Relaxed structures: Ge2Si

In Ge2Si, one Ge atom in 16 (next to 3 Ge and 1 Si) was replaced by Ga, Sn or Sb. All runs used one cell of 24 atoms, in which the atoms and the lattice relaxed.

Ga substituting for Ge (next to 3 Ge and 1 Si) in Ge2Si (Pmn21), 1 in 16, relaxed in LDA (GPAW):
24
Lattice="-5.5402 -0.0147 3.9251 -5.5402 -0.0147 -3.9251 -0.0313 -11.8 0" pbc="T T T"
Ge -6.975 -10.84 -1.963
Ge -8.326 -8.821 -1.963
Ge -2.805 -8.817 -1.963
Si -6.942 -6.895 -1.963
Ge -2.798 -4.917 -1.963
Si -6.951 -3.018 -1.963
Ga -8.274 -1.036 -1.963
Ge -11.072 -10.805 0.02
Ge -5.531 -10.79 -0.02
Si -9.711 -8.851 -0.009
Si -4.171 -8.837 0.009
Ge -5.564 -6.886 0.002
Ge -0.024 -6.871 -0.002
Si -9.714 -4.955 -0.006
Si -4.174 -4.94 0.006
Ge -5.571 -2.995 -0.014
Ge -0.031 -2.98 0.014
Ge -9.699 -1.032 -0.021
Ge -4.159 -1.018 0.021
Ge -6.945 -10.832 1.963
Si -6.951 -6.889 1.963
Ge -2.786 -4.935 1.963
Si -6.935 -2.99 1.963
Ge -8.31 -1.032 1.963

Sn substituting for Ge (next to 3 Ge and 1 Si) in Ge2Si (Pmn21), 1 in 16, relaxed in LDA (GPAW):
24
Lattice="-5.5662 0.0012 3.9534 -5.5662 0.0012 -3.9534 0.0025 -11.8612 0" pbc="T T T"
Ge -6.911 -10.724 -1.977
Ge -2.801 -8.846 -1.977
Si -6.939 -6.901 -1.977
Ge -2.799 -4.957 -1.977
Si -6.911 -3.119 -1.977
Sn -8.31 -1.015 -1.977
Ge -4.249 -1.007 -0.08
Ge -11.098 -10.8 -0.001
Ge -5.532 -10.801 0.001
Si -9.723 -8.846 -0.008
Si -4.157 -8.847 0.008
Ge -5.577 -6.912 0.001
Ge -0.011 -6.913 -0.001
Si -9.727 -4.97 -0.009
Si -4.161 -4.972 0.009
Ge -5.586 -3.047 0.003
Ge -0.02 -3.048 -0.003
Ge -9.815 -1.006 0.08
Ge -6.958 -10.85 1.977
Ge -2.8 -8.798 1.977
Si -6.953 -6.904 1.977
Ge -2.794 -4.996 1.977
Si -6.964 -3.003 1.977
Ge -8.326 -1.024 1.977

Sb substituting for Ge (next to 3 Ge and 1 Si) in Ge2Si (Pmn21), 1 in 16, relaxed in LDA (GPAW):
24
Lattice="-5.5406 0.0002 3.9408 -5.5406 0.0002 -3.9408 0.0004 -11.9987 0" pbc="T T T"
Ge -6.858 -10.807 -1.97
Ge -2.789 -8.937 -1.97
Si -6.917 -6.977 -1.97
Ge -2.784 -5.025 -1.97
Si -6.869 -3.187 -1.97
Sb -8.249 -1.03 -1.97
Ge -4.261 -1.023 -0.125
Ge -11.029 -10.915 -0.027
Ge -5.488 -10.915 0.027
Si -9.689 -8.937 0.003
Si -4.148 -8.938 -0.003
Ge -5.555 -6.993 0.003
Ge -0.014 -6.993 -0.003
Si -9.693 -5.044 0.002
Si -4.152 -5.044 -0.002
Ge -5.553 -3.1 0.02
Ge -9.802 -1.023 0.125
Ge -6.944 -10.96 1.97
Ge -2.807 -8.884 1.97
Si -6.931 -6.984 1.97
Ge -2.799 -5.061 1.97
Si -6.941 -3.06 1.97
Ge -8.226 -1.042 1.97
Ge -5.553 -3.1 3.921
